Relaxed structures: Hf3Si3N8

In Hf3Si3N8, every Hf atom was replaced by Ge or Zr. Each began in the structure of Hf3Si3N8, and the atoms and the lattice relaxed within its symmetry.

Ge3Si3N8 (R-3m), held on the lattice of Hf3Si3N8, relaxed in PBE (VASP):
{"group": "R-3m", "cell": {"a": 6.025, "c": 14.668}, "sites": [["Ge", "9d", 0, 0.5, 0.5], ["N", "6c", 0, 0, 0.245], ["N", "18h", 0.0198, 0.5099, 0.7482], ["Si", "3a", 0, 0, 0], ["Si", "6c", 0, 0, 0.3726]]}
